Computed properties of PbGa9 (C2)

This crystal was modelled from PbSn9 (C2; itself made from Sn by substitution) by replacing Sn by Si, then replacing Si by Ga.

Structure relaxed by PBEsol in a DFT program. Relaxed separately: the machine-learned potential PET-OMAD-S.

Computing times, on virtual CPUs of a shared Intel Xeon (Granite Rapids) server
Method | k-points | One run
PBEsol | 6×6×7 | 2.9 min on 2 CPUs
r2SCAN | 6×6×7 | 5.6 min on 1 CPU
PET-OMAD-S | n/a | under 1 s on 1 CPU
One run is the wall time to compute the 10-atom cell from scratch, at fixed geometry with those k-points, plus any analysis of its bands, orbitals and charges, which differs between methods.

The cell's proportions changed by 25% as it relaxed. The density of states is a broadened average over interpolated bands, and can be 20% or more from the value at the Fermi level itself.

The crystal is monoclinic (C2). Its primitive cell in extended XYZ format, in Å:
10
Lattice="5.1948 -3.295 -0.1507 5.1948 3.295 -0.1507 -0.5329 0 5.685" pbc="T T T"
Ga 8.196 1.012 2.641
Ga 3.883 2.148 1.581
Ga 6.175 0.979 0.823
Ga 7.059 -0.349 4.69
Ga 3.682 0.979 4.561
Ga 4.928 -0.496 2.692
Ga 1.661 1.012 2.742
Ga 2.798 -0.349 0.694
Ga 5.974 2.148 3.803
Pb 5.195 -2.14 -0.151

Property | PBEsol | PET-OMAD-S
Formation energy (eV/atom) | 0.035 | 0.041
Volume per atom (Å³) | 19.41 | 19.39
Density of states at E_F (states/eV per atom) | 0.30 | n/a

It has no band gap in PBEsol, and the states at the Fermi level are mainly Ga p and Ga s.

At 0 K, PET-OMAD-S finds a vibration that is very soft or unstable. In PBEsol it is unstable against its elements.